Relaxed structures: CdAg2TiS4

In CdAg2TiS4, every Ti atom was replaced by V, Zr or Sn. Each began in the structure of CdAg2TiS4, and the atoms and the lattice relaxed within its symmetry.

CdAg2TiS4 (I-4), relaxed in r2SCAN+rVV10:
{"group": "I-4", "cell": {"a": 5.772, "c": 11.032}, "sites": [["Ag", "2a", 0, 0, 0], ["Ag", "2d", 0, 0.5, 0.75], ["Cd", "2b", 0, 0, 0.5], ["S", "8g", 0.2302, 0.7303, 0.1337], ["Ti", "2c", 0, 0.5, 0.25]]}

CdAg2TiS4 (I-4), relaxed in HSE06:
{"group": "I-4", "cell": {"a": 5.823, "c": 11.145}, "sites": [["Ag", "2a", 0, 0, 0], ["Ag", "2d", 0, 0.5, 0.75], ["Cd", "2b", 0, 0, 0.5], ["S", "8g", 0.2252, 0.2713, 0.3657], ["Ti", "2c", 0, 0.5, 0.25]]}

CdAg2VS4 (I-4), spin-polarized, relaxed in PBEsol:
{"group": "I-4", "cell": {"a": 5.687, "c": 10.818}, "sites": [["Ag", "2a", 0, 0, 0], ["Ag", "2d", 0, 0.5, 0.75], ["Cd", "2b", 0, 0, 0.5], ["S", "8g", 0.2256, 0.7308, 0.1362], ["V", "2c", 0, 0.5, 0.25]]}

CdAg2VS4 (I-4), spin-polarized, relaxed in r2SCAN+rVV10:
{"group": "I-4", "cell": {"a": 5.745, "c": 10.871}, "sites": [["Ag", "2a", 0, 0, 0], ["Ag", "2d", 0, 0.5, 0.75], ["Cd", "2b", 0, 0, 0.5], ["S", "8g", 0.2257, 0.7276, 0.1357], ["V", "2c", 0, 0.5, 0.25]]}

CdAg2VS4 (I-4), spin-polarized, relaxed in HSE06:
{"group": "I-4", "cell": {"a": 5.782, "c": 11.088}, "sites": [["Ag", "2a", 0, 0, 0], ["Ag", "2d", 0, 0.5, 0.75], ["Cd", "2b", 0, 0, 0.5], ["S", "8g", 0.2212, 0.277, 0.3653], ["V", "2c", 0, 0.5, 0.25]]}

CdAg2ZrS4 (I-4), relaxed in PBEsol:
{"group": "I-4", "cell": {"a": 5.755, "c": 11.437}, "sites": [["Ag", "2a", 0, 0, 0], ["Ag", "2d", 0, 0.5, 0.75], ["Cd", "2b", 0, 0, 0.5], ["S", "8g", 0.2421, 0.7436, 0.1283], ["Zr", "2c", 0, 0.5, 0.25]]}

CdAg2ZrS4 (I-4), relaxed in r2SCAN+rVV10:
{"group": "I-4", "cell": {"a": 5.825, "c": 11.446}, "sites": [["Ag", "2a", 0, 0, 0], ["Ag", "2d", 0, 0.5, 0.75], ["Cd", "2b", 0, 0, 0.5], ["S", "8g", 0.2398, 0.2584, 0.3715], ["Zr", "2c", 0, 0.5, 0.25]]}

CdAg2ZrS4 (I-4), relaxed in HSE06:
{"group": "I-4", "cell": {"a": 5.886, "c": 11.532}, "sites": [["Ag", "2a", 0, 0, 0], ["Ag", "2d", 0, 0.5, 0.75], ["Cd", "2b", 0, 0, 0.5], ["S", "8g", 0.2348, 0.2598, 0.3708], ["Zr", "2c", 0, 0.5, 0.25]]}

CdAg2SnS4 (I-4), relaxed in PBEsol:
{"group": "I-4", "cell": {"a": 5.784, "c": 11.375}, "sites": [["Ag", "2a", 0, 0, 0], ["Ag", "2d", 0, 0.5, 0.75], ["Cd", "2b", 0, 0, 0.5], ["S", "8g", 0.2416, 0.7455, 0.1278], ["Sn", "2c", 0, 0.5, 0.25]]}

CdAg2SnS4 (I-4), relaxed in r2SCAN+rVV10:
{"group": "I-4", "cell": {"a": 5.849, "c": 11.329}, "sites": [["Ag", "2a", 0, 0, 0], ["Ag", "2d", 0, 0.5, 0.75], ["Cd", "2b", 0, 0, 0.5], ["S", "8g", 0.2397, 0.7399, 0.1285], ["Sn", "2c", 0, 0.5, 0.25]]}

CdAg2SnS4 (I-4), relaxed in HSE06:
{"group": "I-4", "cell": {"a": 5.902, "c": 11.422}, "sites": [["Ag", "2a", 0, 0, 0], ["Ag", "2d", 0, 0.5, 0.75], ["Cd", "2b", 0, 0, 0.5], ["S", "8g", 0.2351, 0.2618, 0.3709], ["Sn", "2c", 0, 0.5, 0.25]]}

CdAg2ZrS4 (I-4), held on the lattice of CdAg2TiS4, relaxed in r2SCAN:
{"group": "I-4", "cell": {"a": 5.797, "c": 11.112}, "sites": [["Ag", "2a", 0, 0, 0], ["Ag", "2d", 0, 0.5, 0.75], ["Cd", "2b", 0, 0, 0.5], ["S", "8g", 0.2419, 0.2575, 0.3719], ["Zr", "2c", 0, 0.5, 0.25]]}

CdAg2ZrS4 (I-4), held on the lattice of CdAg2TiS4, relaxed in PBEsol:
{"group": "I-4", "cell": {"a": 5.698, "c": 11.057}, "sites": [["Ag", "2a", 0, 0, 0], ["Ag", "2d", 0, 0.5, 0.75], ["Cd", "2b", 0, 0, 0.5], ["S", "8g", 0.2436, 0.7466, 0.1277], ["Zr", "2c", 0, 0.5, 0.25]]}

CdAg2ZrS4 (I-4), held on the lattice of CdAg2TiS4, relaxed in r2SCAN+rVV10:
{"group": "I-4", "cell": {"a": 5.772, "c": 11.032}, "sites": [["Ag", "2a", 0, 0, 0], ["Ag", "2d", 0, 0.5, 0.75], ["Cd", "2b", 0, 0, 0.5], ["S", "8g", 0.243, 0.7432, 0.1279], ["Zr", "2c", 0, 0.5, 0.25]]}

CdAg2ZrS4 (I-4), held on the lattice of CdAg2TiS4, relaxed in HSE06:
{"group": "I-4", "cell": {"a": 5.822, "c": 11.148}, "sites": [["Ag", "2a", 0, 0, 0], ["Ag", "2d", 0, 0.5, 0.75], ["Cd", "2b", 0, 0, 0.5], ["S", "8g", 0.239, 0.2584, 0.3715], ["Zr", "2c", 0, 0.5, 0.25]]}
